Relaxed structures: BaSc2ZrO6

In BaSc2ZrO6, one Ba atom in 4 was replaced by Y, La or Pb. All runs used one cell of 40 atoms, in which the atoms and the lattice relaxed.

BaSc2ZrO6 (Pmn21), relaxed in r2SCAN:
{"group": "Pmn2_1", "cell": {"a": 7.959, "b": 5.817, "c": 5.588}, "sites": [["Ba", "2a", 0, 0.2715, 0.4961], ["O", "2a", 0, 0.1794, 0.9342], ["O", "2a", 0, 0.7353, 0.6783], ["O", "4b", 0.1769, 0.5623, 0.1764], ["O", "4b", 0.1895, 0.9923, 0.2459], ["Sc", "4b", 0.2479, 0.2553, 0.0026], ["Zr", "2a", 0, 0.8128, 0.0417]]}

BaSc2ZrO6 (Pmn21), relaxed in PBEsol:
{"group": "Pmn2_1", "cell": {"a": 7.906, "b": 5.781, "c": 5.556}, "sites": [["Ba", "2a", 0, 0.2714, 0.4957], ["O", "2a", 0, 0.1799, 0.9335], ["O", "2a", 0, 0.735, 0.6774], ["O", "4b", 0.1768, 0.5629, 0.1767], ["O", "4b", 0.1896, 0.9935, 0.2467], ["Sc", "4b", 0.2485, 0.256, 0.0027], ["Zr", "2a", 0, 0.8138, 0.0414]]}

BaSc2ZrO6 (Pmn21), relaxed in HSE06:
{"group": "Pmn2_1", "cell": {"a": 7.958, "b": 5.801, "c": 5.573}, "sites": [["Ba", "2a", 0, 0.2722, 0.4955], ["O", "2a", 0, 0.1778, 0.9323], ["O", "2a", 0, 0.7346, 0.6796], ["O", "4b", 0.1766, 0.5624, 0.1767], ["O", "4b", 0.1878, 0.9924, 0.2462], ["Sc", "4b", 0.2474, 0.2547, 0.0022], ["Zr", "2a", 0, 0.8125, 0.0423]]}

Y substituting for Ba in BaSc2ZrO6 (Pmn21), 1 in 4, spin-polarized, relaxed in r2SCAN:
40
Lattice="0 5.7783 5.5268 0 -5.796 5.5452 7.9277 0.0089 -5.536" pbc="T T T"
Sc 6.017 -1.437 -2.796
O 6.526 0.211 -1.614
O 6.596 3.171 -1.102
O 6.432 -2.444 -0.884
O 3.954 1.518 -0.948
Ba 3.959 -1.624 0.019
Sc 5.944 1.475 -0.029
Sc 5.996 -4.299 0.081
Sc 1.932 1.488 0.071
O 2.529 -0.005 1.343
O 5.523 -0.011 1.348
O 0 -1.654 1.657
O 2.57 -3.282 1.798
O 5.358 2.505 1.789
O 5.45 -3.331 1.906
O 2.478 2.456 1.897
Zr 3.974 -4.748 2.573
Zr 3.954 1.04 2.564
Sc 5.954 -1.485 2.727
Sc 1.911 -1.446 2.74
Y 0 1.754 2.898
O 3.967 -1.028 3.145
O 3.961 4.759 3.136
O 1.401 0.202 3.922
O 6.48 -0.035 4.214
O 1.331 3.162 4.434
O 3.973 1.509 4.588
O 1.496 -2.453 4.652
Zr 0 -1.038 5.203
Zr 0 4.657 5.25
Sc 1.983 1.467 5.507
Ba 3.969 -1.633 5.555
O 0 1.036 5.913
O 0 -4.706 6.248
O 2.405 -0.02 6.884
O 5.399 -0.014 6.879
O 0 -1.765 7.432
Sc 1.974 -1.494 8.263
Ba 0 1.594 8.323
O 1.448 -0.044 9.75

Y substituting for Ba in BaSc2ZrO6 (Pmn21), 1 in 4, spin-polarized, relaxed in PBEsol:
40
Lattice="0 5.7385 5.4876 0 -5.7656 5.5159 7.8819 0.0136 -5.5018" pbc="T T T"
Sc 5.977 -1.428 -2.781
O 6.505 0.203 -1.604
O 6.564 3.153 -1.103
O 6.401 -2.419 -0.866
O 3.931 1.511 -0.941
Ba 3.94 -1.618 0.019
Sc 5.906 1.467 -0.035
Sc 5.959 -4.268 0.081
O 2.517 -0.013 1.331
O 5.488 -0.016 1.332
O 0 -1.638 1.664
O 2.554 -3.263 1.786
O 5.328 2.489 1.772
O 5.419 -3.316 1.902
O 2.463 2.436 1.888
Zr 3.937 1.03 2.541
Zr 3.945 -4.723 2.556
Sc 5.922 -1.477 2.712
Sc 1.905 -1.442 2.721
Y 0 1.732 2.882
O 3.948 -1.029 3.129
O 3.934 4.723 3.115
O 1.377 0.189 3.898
O 6.442 -0.03 4.18
O 1.318 3.139 4.399
O 1.481 -2.433 4.636
O 3.951 1.497 4.561
Zr 0 -1.036 5.202
Zr 0 4.635 5.221
Ba 3.942 -1.631 5.521
Sc 1.975 1.454 5.467
Sc 1.923 -4.282 5.583
O 0 1.02 5.891
O 0 -4.697 6.218
O 2.393 -0.03 6.834
O 5.365 -0.027 6.833
O 0 -1.749 7.35
Sc 1.959 -1.491 8.214
Ba 0 1.591 8.28
O 1.439 -0.044 9.682

Y substituting for Ba in BaSc2ZrO6 (Pmn21), 1 in 4, spin-polarized, relaxed in HSE06:
40
Lattice="0 5.76 5.5173 0 -5.7769 5.5348 7.9299 0.0084 -5.526" pbc="T T T"
Sc 6.01 -1.43 -2.791
O 6.532 0.206 -1.609
O 6.598 3.16 -1.098
O 3.96 1.518 -0.955
O 6.431 -2.444 -0.898
Ba 3.965 -1.619 0.021
Sc 5.948 1.467 -0.026
Sc 6.002 -4.287 0.083
Sc 1.927 1.482 0.074
O 2.54 -0.003 1.342
O 5.511 -0.008 1.353
O 0 -1.651 1.649
O 2.574 -3.268 1.789
O 5.356 2.5 1.78
O 5.443 -3.315 1.893
O 2.487 2.453 1.884
Zr 3.974 -4.728 2.564
Zr 3.956 1.04 2.555
Sc 5.955 -1.479 2.727
Sc 1.92 -1.439 2.735
Y 0 1.748 2.898
O 3.963 4.754 3.142
O 3.967 -1.015 3.15
O 1.397 0.198 3.917
O 6.494 -0.034 4.211
O 1.332 3.151 4.428
O 1.499 -2.452 4.628
O 3.97 1.51 4.571
Zr 0 -1.036 5.17
Zr 0 4.636 5.238
Ba 3.965 -1.627 5.547
Sc 1.982 1.458 5.5
O 0 1.025 5.904
O 0 -4.692 6.246
O 2.419 -0.017 6.879
O 5.389 -0.011 6.868
O 0 -1.769 7.447
Sc 1.975 -1.488 8.253
Ba 0 1.586 8.303
O 1.436 -0.043 9.738

La substituting for Ba in BaSc2ZrO6 (Pmn21), 1 in 4, spin-polarized, relaxed in r2SCAN:
40
Lattice="0 5.814 5.5785 0 -5.797 5.5607 7.9322 -0.0085 -5.5696" pbc="T T T"
O 6.505 0.075 -1.509
O 3.959 1.525 -1.003
O 6.576 3.221 -1.022
O 6.513 -2.46 -0.948
Sc 5.934 -4.32 0.003
Ba 3.97 -1.612 0.024
Sc 5.922 1.479 -0.022
O 2.46 -0.008 1.366
O 5.499 0.008 1.374
O 2.554 -3.262 1.81
O 0 -1.564 1.8
O 5.378 2.544 1.819
O 5.506 -3.306 1.894
O 2.427 2.499 1.903
Zr 3.985 -4.734 2.512
Zr 3.947 1.072 2.521
Sc 1.991 -1.475 2.756
Sc 5.947 -1.468 2.776
La 0 1.644 2.82
Sc 1.985 4.337 2.785
Sc 5.941 4.331 2.764
O 3.969 -1.035 3.158
O 3.963 4.77 3.167
O 1.428 0.084 4.061
O 6.477 -0.034 4.228
O 1.356 3.23 4.547
O 1.419 -2.452 4.622
O 3.973 1.534 4.566
Zr 0 -1.045 5.343
Zr 0 4.728 5.358
Sc 2.01 1.487 5.548
Sc 1.998 -4.311 5.572
Ba 3.962 -1.603 5.594
O 0 1.03 5.951
O 0 -4.71 6.098
O 2.434 0.016 6.943
O 5.473 0 6.936
O 0 -1.598 7.386
Ba 0 1.611 8.371
O 1.455 -0.025 9.797

La substituting for Ba in BaSc2ZrO6 (Pmn21), 1 in 4, spin-polarized, relaxed in PBEsol:
40
Lattice="0 5.7775 5.5468 0 -5.7628 5.5314 7.8808 -0.0074 -5.5391" pbc="T T T"
O 6.463 0.08 -1.505
O 3.934 1.518 -0.993
O 6.533 3.203 -1.019
O 6.47 -2.447 -0.945
Sc 5.901 -4.292 0.005
Ba 3.948 -1.603 0.027
Sc 5.882 1.473 -0.024
O 2.45 -0.014 1.353
O 5.457 0.007 1.366
O 2.548 -3.247 1.796
O 0 -1.565 1.794
O 5.333 2.524 1.803
O 5.471 -3.294 1.883
O 2.41 2.476 1.891
Zr 3.96 -4.71 2.508
Zr 3.921 1.06 2.515
Sc 1.972 -1.468 2.738
Sc 5.909 4.302 2.745
Sc 5.912 -1.461 2.761
La 0 1.649 2.813
Sc 1.969 4.31 2.768
O 3.942 -1.029 3.149
O 3.939 4.741 3.156
O 1.418 0.087 4.035
O 6.434 -0.027 4.2
O 3.947 1.525 4.546
O 1.347 3.21 4.52
O 1.411 -2.439 4.594
Zr 0 -1.035 5.309
Zr 0 4.702 5.327
Sc 1.98 -4.284 5.544
Sc 1.999 1.48 5.515
Ba 3.932 -1.596 5.566
O 0 1.03 5.92
O 0 -4.686 6.069
O 2.424 0.015 6.905
O 5.431 -0.007 6.892
O 0 -1.589 7.346
Ba 0 1.597 8.325
O 1.447 -0.019 9.739

La substituting for Ba in BaSc2ZrO6 (Pmn21), 1 in 4, spin-polarized, relaxed in HSE06:
40
Lattice="0 5.7997 5.5685 0 -5.7769 5.5448 7.9261 -0.0114 -5.5566" pbc="T T T"
O 6.513 0.074 -1.504
O 3.958 1.524 -1.012
O 6.575 3.212 -1.02
O 6.51 -2.452 -0.946
Sc 5.927 -4.311 0.004
Ba 3.967 -1.609 0.026
Sc 5.916 1.471 -0.02
O 2.467 -0.011 1.363
O 5.484 0.007 1.37
O 2.546 -3.248 1.8
O 0 -1.558 1.79
O 5.38 2.54 1.812
O 5.513 -3.296 1.89
O 2.414 2.493 1.901
Zr 3.982 -4.716 2.49
Zr 3.944 1.072 2.502
Sc 1.993 -1.467 2.752
Sc 5.939 -1.46 2.773
La 0 1.643 2.815
Sc 1.987 4.328 2.785
Sc 5.933 4.322 2.764
O 3.967 -1.024 3.159
O 3.959 4.764 3.171
O 1.413 0.086 4.053
O 6.483 -0.031 4.219
O 3.968 1.535 4.544
O 1.351 3.223 4.537
O 1.416 -2.44 4.611
Zr 0 -1.04 5.327
Zr 0 4.716 5.346
Sc 2.01 1.483 5.537
Sc 1.999 -4.3 5.56
Ba 3.959 -1.598 5.582
O 0 1.02 5.947
O 0 -4.698 6.088
O 2.442 0.018 6.927
O 5.46 0 6.92
O 0 -1.591 7.366
Ba 0 1.613 8.353
O 1.443 -0.02 9.776

Pb substituting for Ba in BaSc2ZrO6 (Pmn21), 1 in 4, relaxed in r2SCAN:
40
Lattice="0 5.8152 5.5705 0 -5.7986 5.5532 7.9504 -0.0083 -5.5618" pbc="T T T"
O 6.478 0.013 -1.46
O 6.539 -2.505 -0.966
O 3.968 1.529 -0.982
O 6.539 3.285 -0.95
Sc 5.991 -4.319 0.016
Ba 3.983 -1.591 0.02
Sc 5.981 1.489 -0.04
O 2.502 0.025 1.387
O 5.508 0.031 1.392
O 2.565 -3.273 1.793
O 5.379 -3.279 1.811
O 0 -1.566 1.799
O 2.571 2.528 1.82
O 5.385 2.534 1.801
Zr 3.96 -4.736 2.545
Zr 3.991 1.07 2.553
Sc 2.006 -1.478 2.745
Sc 5.98 -1.502 2.767
Pb 0 1.546 2.828
Sc 1.97 4.305 2.775
Sc 5.944 4.329 2.754
O 3.991 -1.045 3.145
O 3.959 4.762 3.154
O 1.472 0.021 4.102
O 6.474 -0.013 4.204
O 1.411 -2.497 4.595
O 3.982 1.537 4.58
O 1.412 3.293 4.612
Zr 0 -1.061 5.317
Zr 0 4.728 5.353
Sc 1.969 1.497 5.522
Sc 1.96 -4.311 5.578
Ba 3.968 -1.583 5.582
O 0 1.045 5.919
O 0 -4.764 6.053
O 5.449 0.033 6.949
O 2.442 0.039 6.954
O 0 -1.51 7.342
Ba 0 1.595 8.348
O 1.477 -0.005 9.766

Pb substituting for Ba in BaSc2ZrO6 (Pmn21), 1 in 4, relaxed in PBEsol:
40
Lattice="0 5.7837 5.5423 0 -5.7636 5.5215 7.8983 -0.01 -5.5319" pbc="T T T"
O 6.43 0.014 -1.45
O 6.496 -2.492 -0.965
O 3.942 1.521 -0.972
O 6.495 3.271 -0.943
Sc 5.948 -4.292 0.012
Ba 3.959 -1.582 0.023
Sc 5.937 1.483 -0.04
O 2.487 0.019 1.376
O 5.472 0.026 1.384
O 2.551 -3.256 1.779
O 5.344 -3.262 1.8
O 0 -1.562 1.793
O 2.554 2.512 1.81
O 5.348 2.518 1.789
Zr 3.934 -4.713 2.53
Zr 3.964 1.061 2.541
Sc 1.989 -1.472 2.728
Sc 5.909 4.301 2.739
Sc 5.944 -1.494 2.752
Pb 0 1.557 2.818
Sc 1.954 4.28 2.763
O 3.966 -1.043 3.132
O 3.933 4.73 3.143
O 1.468 0.024 4.082
O 6.43 -0.005 4.177
O 1.402 -2.482 4.567
O 3.957 1.531 4.559
O 1.403 3.281 4.589
Zr 0 -1.048 5.286
Zr 0 4.708 5.329
Sc 1.951 -4.282 5.544
Sc 1.962 1.493 5.492
Ba 3.939 -1.572 5.555
O 0 1.044 5.889
O 0 -4.735 6.018
O 2.426 0.036 6.916
O 5.411 0.029 6.908
O 0 -1.499 7.305
Ba 0 1.587 8.303
O 1.468 0.005 9.709

Pb substituting for Ba in BaSc2ZrO6 (Pmn21), 1 in 4, relaxed in HSE06:
40
Lattice="0 5.7985 5.5557 0 -5.7838 5.5405 7.9496 -0.0073 -5.5481" pbc="T T T"
O 6.489 0.011 -1.454
O 6.541 -2.499 -0.965
O 3.97 1.529 -0.988
O 6.539 3.277 -0.949
Sc 5.993 -4.31 0.018
Ba 3.982 -1.589 0.023
Sc 5.984 1.483 -0.038
O 2.512 0.026 1.385
O 5.494 0.031 1.389
O 2.566 -3.264 1.787
O 5.375 -3.269 1.803
O 0 -1.564 1.789
O 2.574 2.522 1.811
O 5.383 2.527 1.795
Zr 3.96 -4.721 2.535
Zr 3.99 1.07 2.542
Sc 2.011 -1.472 2.741
Sc 5.939 4.319 2.749
Sc 5.976 -1.494 2.761
Pb 0 1.535 2.822
Sc 1.974 4.297 2.769
O 3.99 -1.033 3.147
O 3.959 4.758 3.155
O 1.461 0.018 4.094
O 6.485 -0.014 4.193
O 1.409 -2.492 4.583
O 3.98 1.537 4.56
O 1.411 3.284 4.599
Zr 0 -1.062 5.302
Zr 0 4.71 5.336
Sc 1.966 1.49 5.51
Sc 1.956 -4.303 5.566
Ba 3.968 -1.582 5.572
O 0 1.033 5.912
O 0 -4.761 6.045
O 2.456 0.039 6.937
O 5.438 0.033 6.933
O 0 -1.508 7.318
Ba 0 1.591 8.329
O 1.465 -0.007 9.741
